Relaxed structures: Sn2WMoSe8

A uniaxial stress strained Sn2WMoSe8 along [001]. Positive strain is tensile. Indices refer to the conventional cell of the ordered crystal (Imm2). On the hexagonal axes of the simpler crystal in which Mo and W aren't told apart, [001] is of the type <10-10>. The atoms and the rest of the lattice relaxed, so that the only stress is the imposed one.

Sn2WMoSe8 (Imm2), -2.4% uniaxial strain along [001], relaxed in r2SCAN+rVV10 (VASP):
{"group": "Imm2", "cell": {"a": 3.558, "b": 25.87, "c": 5.978}, "sites": [["Mo", "2b", 0, 0.5, 0.3326], ["Se", "4d", 0, 0.062, 0.9975], ["Se", "4d", 0, 0.1828, 0.3402], ["Se", "4d", 0, 0.3186, 0.3358], ["Se", "4d", 0, 0.4383, 0.9949], ["Sn", "4d", 0, 0.2489, 0.0005], ["W", "2a", 0, 0, 0.3296]]}

Sn2WMoSe8 (Imm2), -2.4% uniaxial strain along [001], relaxed in rev-vdW-DF2 (VASP):
{"group": "Imm2", "cell": {"a": 3.54, "b": 25.995, "c": 5.955}, "sites": [["Mo", "2b", 0, 0.5, 0.6688], ["Se", "4d", 0, 0.0623, 0.0043], ["Se", "4d", 0, 0.1804, 0.6572], ["Se", "4d", 0, 0.321, 0.6638], ["Se", "4d", 0, 0.4378, 0.0057], ["Sn", "4d", 0, 0.2487, 0.999], ["W", "2a", 0, 0, 0.6712]]}

Sn2WMoSe8 (Imm2), -1.2% uniaxial strain along [001], relaxed in r2SCAN+rVV10 (VASP):
{"group": "Imm2", "cell": {"a": 3.545, "b": 25.785, "c": 6.052}, "sites": [["Mo", "2b", 0, 0.5, 0.334], ["Se", "4d", 0, 0.062, 0.9997], ["Se", "4d", 0, 0.1824, 0.3363], ["Se", "4d", 0, 0.3182, 0.3343], ["Se", "4d", 0, 0.4382, 0.997], ["Sn", "4d", 0, 0.2495, 0.0003], ["W", "2a", 0, 0, 0.3307]]}

Sn2WMoSe8 (Imm2), -1.2% uniaxial strain along [001], relaxed in rev-vdW-DF2 (VASP):
{"group": "Imm2", "cell": {"a": 3.534, "b": 25.804, "c": 6.028}, "sites": [["Mo", "2b", 0, 0.5, 0.6658], ["Se", "4d", 0, 0.0626, 0.0004], ["Se", "4d", 0, 0.1801, 0.6627], ["Se", "4d", 0, 0.3208, 0.667], ["Se", "4d", 0, 0.4375, 0.0022], ["Sn", "4d", 0, 0.2491, 0.0005], ["W", "2a", 0, 0, 0.6685]]}

Sn2WMoSe8 (Imm2), +2.4% uniaxial strain along [001], relaxed in r2SCAN+rVV10 (VASP):
{"group": "Imm2", "cell": {"a": 3.506, "b": 25.575, "c": 6.272}, "sites": [["Mo", "2b", 0, 0.5, 0.3387], ["Se", "4d", 0, 0.062, 0.0064], ["Se", "4d", 0, 0.182, 0.3284], ["Se", "4d", 0, 0.3181, 0.3277], ["Se", "4d", 0, 0.4382, 0.0026], ["Sn", "4d", 0, 0.2498, 0.9982], ["W", "2a", 0, 0, 0.3344]]}

Sn2WMoSe8 (Imm2), +2.4% uniaxial strain along [001], relaxed in rev-vdW-DF2 (VASP):
{"group": "Imm2", "cell": {"a": 3.507, "b": 25.435, "c": 6.248}, "sites": [["Mo", "2b", 0, 0.5, 0.3373], ["Se", "4d", 0, 0.063, 0.0049], ["Se", "4d", 0, 0.1801, 0.3307], ["Se", "4d", 0, 0.3206, 0.3274], ["Se", "4d", 0, 0.4372, 0.0021], ["Sn", "4d", 0, 0.2493, 0.9993], ["W", "2a", 0, 0, 0.3336]]}

Sn2WMoSe8 (Imm2), +2.4% uniaxial strain along [001], other dimensions held, relaxed in r2SCAN+rVV10 (VASP):
{"group": "Imm2", "cell": {"a": 3.533, "b": 25.704, "c": 6.272}, "sites": [["Mo", "2b", 0, 0.5, 0.6619], ["Se", "4d", 0, 0.0616, 0.9945], ["Se", "4d", 0, 0.1826, 0.6702], ["Se", "4d", 0, 0.3177, 0.6712], ["Se", "4d", 0, 0.4386, 0.9985], ["Sn", "4d", 0, 0.2497, 0.0015], ["W", "2a", 0, 0, 0.6663]]}

Sn2WMoSe8 (Imm2), +2.4% uniaxial strain along [001], other dimensions held, relaxed in rev-vdW-DF2 (VASP):
{"group": "Imm2", "cell": {"a": 3.525, "b": 25.682, "c": 6.248}, "sites": [["Mo", "2b", 0, 0.5, 0.6632], ["Se", "4d", 0, 0.0623, 0.9958], ["Se", "4d", 0, 0.1807, 0.6689], ["Se", "4d", 0, 0.3198, 0.6711], ["Se", "4d", 0, 0.4379, 0.9987], ["Sn", "4d", 0, 0.2495, 0.0004], ["W", "2a", 0, 0, 0.6669]]}
